Sr3TiRu2O9 (Cmmm)

The starting structure is that of SrRuO3 (Pm-3m), with 1/3 of the Ru replaced by Ti in one ordered arrangement.

Method
Structure relaxed by PBE in the program VASP. Relaxed separately: the machine-learned potential SevenNet-0.

Computing times, on virtual CPUs of a shared server
Method | k-points | One run
PBE (VASP) | 6×6×8 | 5.5 min on 16 CPUs
SevenNet-0 | n/a | under 1 s on 1 CPU
One run is the wall time to compute the 15-atom cell from scratch, at fixed geometry with those k-points, plus any analysis of its bands, orbitals and charges, which differs between methods.

A machine-learned potential finds that this structure, once disturbed, distorts and gains at least 6 meV per atom. The density of states is a broadened average over interpolated bands, and can be 20% or more from the value at the Fermi level itself. PBE often misses the gap of magnetic compounds like this one. Bulk Sr3TiRu2O9 was computed with parallel spins. At its relaxed geometry under PBE, one antiparallel start ends about 40 meV per magnetic atom higher, and no other order was tried.

Properties
Property | PBE | SevenNet-0
Formation energy (eV/atom) | −2.259 | −2.253
Spin moment per atom (μB) | 0.25 | n/a
Volume per atom (Å³) | 12.37 | 12.47
Bulk modulus (GPa) | n/a | 159
Density of states within 0.4 eV of E_F (states/eV per atom) | 0.34 | n/a

It has no band gap in PBE, and the states at the Fermi level are mainly Ru d and O p.

Stability
At 0 K, SevenNet-0 finds it unstable, with imaginary vibration at the zone centre (down to 55i cm⁻¹).

Structure
data_Sr3TiRu2O9
_symmetry_space_group_name_H-M 'Cmmm'
_symmetry_Int_Tables_number 65
_cell_length_a 5.585
_cell_length_b 16.769
_cell_length_c 3.964
_cell_angle_alpha 90
_cell_angle_beta 90
_cell_angle_gamma 90
loop_
_atom_site_label
_atom_site_fract_x
_atom_site_fract_y
_atom_site_fract_z
O1 0 0 0.5
O2 0.2479 0.0827 0
O3 0 0.3359 0.5
O4 0.25 0.25 0
Ti1 0 0 0
Sr1 0 0.5 0.5
Sr2 0 0.1651 0.5
Ru1 0 0.3336 0